Relaxed structures: Ga3Al2Sb5

Films of Ga3Al2Sb5 with (100) faces were cut to different thicknesses. Each has the bulk's composition, and bare surfaces. Indices refer to the conventional cell of the ordered crystal (C2). On the cubic axes of the simpler crystal in which Al and Ga aren't told apart, (100) is of the type {310}. The in-plane lattice was held at the bulk's, and all atoms relaxed.

Ga3Al2Sb5 (C2), relaxed in PBEsol:
{"group": "C2", "cell": {"a": 13.707, "b": 6.13, "c": 9.692, "beta": 135.0}, "sites": [["Al", "4c", 0.0996, 0.8996, 0.8997], ["Ga", "2b", 0, 0.4004, 0.5], ["Ga", "4c", 0.2006, 0.4001, 0.3013], ["Sb", "2a", 0, 0.6465, 0], ["Sb", "4c", 0.1007, 0.1517, 0.4012], ["Sb", "4c", 0.1997, 0.6501, 0.7984]]}

The (100) surface of Ga3Al2Sb5 (C2), 4.8 Å film, relaxed in PBEsol:
10
Lattice="6.1297 0 0 0 9.6923 0 0 0 16.8867" pbc="T T F"
Sb 1.74 9.186 6.393
Sb 4.055 1.484 7.166
Ga 4.317 4.275 7.252
Al 2.453 7.012 7.853
Ga 6.107 0 8.443
Sb 0.943 4.846 8.443
Al 2.453 2.681 9.033
Ga 4.317 5.418 9.635
Sb 4.055 8.209 9.721
Sb 1.74 0.507 10.494

The (100) surface of Ga3Al2Sb5 (C2), 4.8 Å film, relaxed in r2SCAN:
10
Lattice="6.1553 0 0 0 9.7219 0 0 0 16.8867" pbc="T T F"
Sb 1.72 9.182 6.394
Sb 4.072 1.523 7.159
Ga 4.38 4.311 7.236
Al 2.461 7.025 7.859
Ga 6.099 0 8.443
Sb 0.951 4.861 8.443
Al 2.461 2.697 9.028
Ga 4.38 5.411 9.65
Sb 4.072 8.2 9.727
Sb 1.72 0.54 10.492

The (100) surface of Ga3Al2Sb5 (C2), 9.7 Å film, relaxed in PBEsol:
20
Lattice="6.1297 0 0 0 9.6923 0 0 0 21.7305" pbc="T T F"
Sb 1.62 9.284 6.652
Sb 3.711 1.531 7.185
Ga 4.159 4.827 8.118
Al 2.248 7.179 8.128
Sb 0.926 4.841 8.237
Ga 5.716 0.147 8.351
Al 2.522 2.814 9.233
Sb 4.479 7.734 9.479
Sb 0.953 1.036 10.484
Ga 5.846 5.667 10.527
Sb 4.018 3.811 11.247
Ga 2.781 8.873 11.204
Sb 1.414 6.805 12.252
Al 5.587 2.033 12.498
Ga 2.652 4.701 13.379
Sb 3.991 0.006 13.494
Ga 1.094 0.02 13.612
Al 5.313 7.36 13.602
Sb 0.647 3.316 14.546
Sb 4.685 5.255 15.078

The (100) surface of Ga3Al2Sb5 (C2), 14.5 Å film, relaxed in PBEsol:
30
Lattice="6.1297 0 0 0 9.6923 0 0 0 26.5742" pbc="T T F"
Sb 1.553 9.31 6.603
Sb 3.642 1.557 7.215
Ga 4.142 4.789 8.05
Al 2.186 7.185 8.058
Sb 0.936 4.81 8.203
Ga 5.637 0.12 8.322
Al 2.5 2.819 9.321
Sb 4.344 7.754 9.5
Sb 0.914 0.983 10.418
Ga 5.792 5.699 10.409
Sb 4.079 3.842 11.298
Ga 2.551 8.753 11.262
Sb 1.098 6.777 12.314
Al 5.586 1.932 12.397
Sb 3.993 0.001 13.287
Ga 2.628 4.847 13.287
Al 5.586 7.761 14.177
Sb 1.098 2.917 14.26
Ga 2.551 0.94 15.312
Sb 4.079 5.852 15.276
Ga 5.792 3.994 16.166
Sb 0.914 8.711 16.156
Sb 4.344 1.94 17.074
Al 2.5 6.874 17.253
Ga 5.637 9.574 18.252
Sb 0.936 4.884 18.371
Al 2.186 2.509 18.517
Ga 4.142 4.904 18.524
Sb 3.642 8.136 19.359
Sb 1.553 0.384 19.971

The (100) surface of Ga3Al2Sb5 (C2), 19.4 Å film, relaxed in PBEsol:
40
Lattice="6.1297 0 0 0 9.6923 0 0 0 31.418" pbc="T T F"
Sb 1.529 9.302 6.586
Sb 3.628 1.541 7.19
Al 2.153 7.182 8.047
Ga 4.113 4.812 8.063
Sb 0.891 4.819 8.234
Ga 5.622 0.114 8.319
Al 2.48 2.813 9.284
Sb 4.312 7.751 9.485
Sb 0.912 0.98 10.407
Ga 5.74 5.71 10.442
Sb 4.029 3.825 11.286
Ga 2.549 8.748 11.268
Sb 1.065 6.8 12.333
Al 5.57 1.934 12.37
Ga 2.556 4.833 13.259
Sb 4.017 9.678 13.283
Sb 1.007 2.931 14.278
Al 5.596 7.759 14.256
Ga 2.522 0.972 15.217
Sb 4.07 5.791 15.208
Ga 5.586 3.876 16.202
Sb 1.005 8.749 16.21
Sb 4.072 1.917 17.14
Al 2.531 6.781 17.162
Sb 0.953 4.862 18.135
Ga 5.621 0.015 18.159
Al 2.505 2.914 19.048
Sb 4.13 7.74 19.085
Sb 0.964 1.022 20.132
Ga 5.613 5.792 20.15
Sb 3.977 3.868 21.011
Ga 2.675 8.83 20.976
Sb 1.247 6.789 21.933
Al 5.545 2.034 22.134
Ga 2.558 4.733 23.099
Sb 3.956 0.028 23.184
Ga 1.048 0.036 23.355
Al 5.218 7.358 23.371
Sb 0.563 3.307 24.228
Sb 4.594 5.238 24.832
